Relaxed structures: Zr2CS

Hydrostatic pressure was applied to Zr2CS. The atoms and the lattice relaxed at each pressure.

Zr2CS (P63/mmc), relaxed in SCAN (VASP):
{"group": "P6_3/mmc", "cell": {"a": 3.422, "c": 12.188}, "sites": [["C", "2a", 0, 0, 0], ["S", "2d", "1/3", "2/3", 0.75], ["Zr", "4f", "1/3", "2/3", 0.1002]]}

Zr2CS (P63/mmc), at 2.5 GPa, relaxed in PBEsol (VASP):
{"group": "P6_3/mmc", "cell": {"a": 3.372, "c": 12.064}, "sites": [["C", "2a", 0, 0, 0], ["S", "2d", "1/3", "2/3", 0.75], ["Zr", "4f", "1/3", "2/3", 0.1015]]}

Zr2CS (P63/mmc), at 2.5 GPa, relaxed in SCAN (VASP):
{"group": "P6_3/mmc", "cell": {"a": 3.405, "c": 12.138}, "sites": [["C", "2a", 0, 0, 0], ["S", "2d", "1/3", "2/3", 0.75], ["Zr", "4f", "1/3", "2/3", 0.1006]]}

Zr2CS (P63/mmc), at 5 GPa, relaxed in PBEsol (VASP):
{"group": "P6_3/mmc", "cell": {"a": 3.356, "c": 12.019}, "sites": [["C", "2a", 0, 0, 0], ["S", "2d", "1/3", "2/3", 0.75], ["Zr", "4f", "1/3", "2/3", 0.1017]]}

Zr2CS (P63/mmc), at 5 GPa, relaxed in SCAN (VASP):
{"group": "P6_3/mmc", "cell": {"a": 3.389, "c": 12.091}, "sites": [["C", "2a", 0, 0, 0], ["S", "2d", "1/3", "2/3", 0.75], ["Zr", "4f", "1/3", "2/3", 0.1008]]}

Zr2CS (P63/mmc), at 7.5 GPa, relaxed in PBEsol (VASP):
{"group": "P6_3/mmc", "cell": {"a": 3.342, "c": 11.977}, "sites": [["C", "2a", 0, 0, 0], ["S", "2d", "1/3", "2/3", 0.75], ["Zr", "4f", "1/3", "2/3", 0.102]]}

Zr2CS (P63/mmc), at 7.5 GPa, relaxed in SCAN (VASP):
{"group": "P6_3/mmc", "cell": {"a": 3.374, "c": 12.047}, "sites": [["C", "2a", 0, 0, 0], ["S", "2d", "1/3", "2/3", 0.75], ["Zr", "4f", "1/3", "2/3", 0.1011]]}
